Computed properties of LaNbVSi2C (P4/mmm)

This crystal was built from LaV2Si2C (P4/mmm) by making a 1 + 1 superlattice of V and Nb (001) planes (on the ordered crystal's own axes).

Method
Structure relaxed by r2SCAN in the program VASP. Also run on that structure: WC (Quantum ESPRESSO). Relaxed separately: PBEsol (VASP) and the machine-learned potential MACE-MPA-0.

Computing times, on virtual CPUs of a shared Intel Xeon server
Method | k-points | One run
r2SCAN (VASP) | 7×7×3 | not given
r2SCAN (GPAW) | 7×7×3 | not given
PBEsol (VASP) | 7×7×3 | not given
WC (Quantum ESPRESSO) | 7×7×3 | 6 min on 2 CPUs
OFR2 (VASP) | 7×7×3 | not given
TPSS (Quantum ESPRESSO) | 7×7×3 | 10 min on 8 CPUs
MACE-MPA-0 | n/a | under 1 s on 1 CPU
PBEsol+DMFT (w2dynamics) | 8×8×4 | not given
One run is the wall time to compute the 12-atom cell from scratch, at fixed geometry with those k-points, plus any analysis of its bands, orbitals and charges, which differs between methods. DMFT's k-points and times are for primitive cells, which can have fewer atoms, and one run covers its bands and all the iterations of its loop.

The formation energy's elemental references include diamond-cubic C. The density of states is a broadened average over interpolated bands, and can be 20% or more from the value at the Fermi level itself.

Structure
The crystal is tetragonal (P4/mmm). Its primitive cell in extended XYZ format, in Å:
12
Lattice="4.2097 0 0 0 4.2097 0 0 0 11.2861" pbc="T T T"
C 0 0 2.822
C 0 0 8.465
Si 2.105 2.105 1.106
Si 2.105 2.105 7.013
Si 2.105 2.105 4.537
Si 2.105 2.105 9.916
Nb 0 2.105 2.822
Nb 2.105 0 2.822
V 0 2.105 8.465
V 2.105 0 8.465
La 0 0 11.188
La 0 0 5.741

Stability
At 0 K, MACE-MPA-0 finds no imaginary vibration in a supercell of 48 atoms.

Properties
Formation energy (eV/atom): r2SCAN gives −0.659, PBEsol gives −0.637, MACE-MPA-0 gives −0.638
Volume per atom (Å³): r2SCAN gives 16.67, PBEsol gives 16.24, MACE-MPA-0 gives 16.72
Bulk modulus (GPa): MACE-MPA-0 gives 142
Density of states within 0.4 eV of E_F (states/eV per atom): r2SCAN gives 0.56, PBEsol gives 0.61, WC gives 0.62

It has no band gap in r2SCAN, and the states at the Fermi level are mainly V d and Nb d. The hybrid HSE06 in the program VASP has no result, as it failed a test of convergence. Dynamical mean-field theory (PBEsol+DMFT in w2dynamics; U = 3 eV and J = 0.48 eV on Nb d; U = 4.9 eV and J = 0.64 eV on V d; no 4f states) describes the paramagnet at 600 K. Such results depend on U and J. The paramagnet is a Fermi liquid. It has a mass enhancement of 1.3 and no large unscreened d moment.